Relaxed structures: NiSb

Biaxial strain was applied to NiSb in the (0001) plane. Positive strain is tensile. The atoms and the rest of the lattice relaxed, so that the only stress is the imposed one.

NiSb (P63/mmc), -1% biaxial strain in the (0001) plane, relaxed in PBEsol (VASP):
{"group": "P6_3/mmc", "cell": {"a": 3.874, "c": 5.127}, "sites": [["Ni", "2a", 0, 0, 0], ["Sb", "2c", "1/3", "2/3", 0.25]]}

NiSb (P63/mmc), +1% biaxial strain in the (0001) plane, relaxed in PBEsol (VASP):
{"group": "P6_3/mmc", "cell": {"a": 3.952, "c": 5.033}, "sites": [["Ni", "2a", 0, 0, 0], ["Sb", "2c", "1/3", "2/3", 0.25]]}

NiSb (P63/mmc), +2% biaxial strain in the (0001) plane, relaxed in PBEsol (VASP):
{"group": "P6_3/mmc", "cell": {"a": 3.992, "c": 4.989}, "sites": [["Ni", "2a", 0, 0, 0], ["Sb", "2c", "1/3", "2/3", 0.25]]}

NiSb (P63/mmc), +2% biaxial strain in the (0001) plane, relaxed in PBE (Quantum ESPRESSO):
{"group": "P6_3/mmc", "cell": {"a": 4.056, "c": 5.076}, "sites": [["Ni", "2a", 0, 0, 0], ["Sb", "2c", "1/3", "2/3", 0.25]]}

NiSb (P63/mmc), +2% biaxial strain in the (0001) plane, other dimensions held, relaxed in PBEsol (VASP):
{"group": "P6_3/mmc", "cell": {"a": 3.992, "c": 5.079}, "sites": [["Ni", "2a", 0, 0, 0], ["Sb", "2c", "1/3", "2/3", 0.25]]}
